Crystal record: Zr8C2SO (C2/m)

This crystal was modelled from Zr4CO (P2/m) by replacing 50% of the O by S in an ordered pattern.

How was it computed?
Our DFT code relaxed the cell in r2SCAN, with our DFT code's soft PAW datasets, plane waves to 500 eV, Gaussian smearing of 0.1 eV. A copy was also relaxed with the hybrid HSE06 (our DFT code), PBEsol (our DFT code) and the machine-learned potential SevenNet-l3i5.

Computing times, on virtual CPUs of a shared AMD EPYC server
Method | k-points | One run
r2SCAN (our DFT code) | 6×6×6 | 2.5 min on 1 CPU
PBEsol (our DFT code) | 6×6×6 | 81 s on 1 CPU
SCAN (VASP) | 6×6×6 | not given
MS-B86bl (VASP) | 6×6×6 | not given
HSE06 (our DFT code) | 6×6×6 | 65 s on 8 CPUs
SevenNet-l3i5 | n/a | under 1 s on 1 CPU
One run is the wall time to compute the 12-atom cell from scratch, at fixed geometry with those k-points, plus any analysis of its bands, orbitals and charges, which differs between methods.

r2SCAN: This metal's shear constants change too much with the k-mesh or smearing to give. The formation energy's elemental references include diamond-cubic C and the S8 molecule. HSE06 tends to make a metal's bands too wide and its moments too large, so a GGA is often nearer to measurement. The density of states is a broadened average over interpolated bands, and can be 20% or more from the value at the Fermi level itself.

Where are the atoms?
data_Zr8C2SO
_symmetry_space_group_name_H-M 'C2/m'
_symmetry_Int_Tables_number 12
_cell_length_a 10.784
_cell_length_b 6.72
_cell_length_c 7.904
_cell_angle_alpha 90
_cell_angle_beta 131.95
_cell_angle_gamma 90
loop_
_atom_site_label
_atom_site_fract_x
_atom_site_fract_y
_atom_site_fract_z
C1 0.25 0.25 0
S1 0 0.5 0.5
O1 0 0 0.5
Zr1 0.2793 0.2607 0.3181
Zr2 0.4464 0 0.145
Zr3 0.0504 0 0.8401

What does the calculation predict?
Method | Formation energy (eV/atom) | Volume per atom (Å³) | Bulk modulus (GPa) | Density of states within 0.4 eV of E_F (states/eV per atom)
r2SCAN | −1.135 | 17.75 | 136 | 0.69
HSE06 | −1.104 | 17.54 | n/a | 0.53
PBEsol | −1.060 | 17.23 | n/a | 0.77
SevenNet-l3i5 | −0.981 | 17.85 | 125 | n/a

It has no band gap in r2SCAN, and the states at the Fermi level are mainly Zr d. It has none in HSE06 either.

What is known of its stability?
At 0 K, PBEsol finds almost no stiffness against one strain. Its r2SCAN energy of mixing from Zr4CO and Zr4CS in the P2/m structure is +32 meV/atom.